Relaxed structures: PtSeTe

The amount of Sb in PtSeTe was varied, by putting it in place of one Te atom in cells of 27, 18 and 12 atoms. In each cell the atoms and the lattice relaxed.

Sb substituting for Te in PtSeTe (P3m1), 11.1% Sb, relaxed in PBEsol (VASP):
{"group": "R3m", "cell": {"a": 11.735, "c": 14.793}, "sites": [["Pt", "9b", 0.1106, 0.5553, 0.3307], ["Pt", "9b", 0.1109, 0.2218, 0.3292], ["Pt", "9b", 0.111, 0.5555, 0.6642], ["Sb", "3a", 0, 0, 0.0936], ["Se", "9b", 0.2162, 0.1081, 0.2431], ["Se", "9b", 0.219, 0.1095, 0.9159], ["Se", "9b", 0.2214, 0.1107, 0.5802], ["Te", "3a", 0, 0, 0.4227], ["Te", "3a", 0, 0, 0.7569], ["Te", "18c", 0.0012, 0.3335, 0.0895]]}

Sb substituting for Te in PtSeTe (P3m1), 16.7% Sb, relaxed in PBEsol (VASP):
{"group": "P31m", "cell": {"a": 6.771, "c": 9.869}, "sites": [["Pt", "3c", 0, 0.6664, 0.4954], ["Pt", "3c", 0, 0.667, 0.9952], ["Sb", "1a", 0, 0, 0.1369], ["Se", "3c", 0, 0.3237, 0.87], ["Se", "3c", 0, 0.3289, 0.3695], ["Te", "1a", 0, 0, 0.6367], ["Te", "2b", "1/3", "2/3", 0.1335], ["Te", "2b", "1/3", "2/3", 0.6345]]}

Sb substituting for Te in PtSeTe (P3m1), 25% Sb, relaxed in PBEsol (VASP) (doubtful):
12
Lattice="-1.9627 -3.3802 -4.9254 1.946 3.3899 -4.9254 3.901 -6.7656 0.0129" pbc="T T T"
Sb 3.862 -6.743 -8.474
Te 1.943 -3.36 -8.526
Se 1.972 -5.652 -6.306
Se 3.915 -2.26 -6.166
Se -0.019 -2.244 -6.181
Se 1.933 1.139 -6.181
Pt 1.943 -7.885 -4.957
Pt -0.012 -4.506 -4.98
Pt 3.891 -4.511 -4.957
Pt 1.945 -1.123 -4.955
Te 3.882 -6.754 -3.582
Te 1.936 -3.392 -3.6
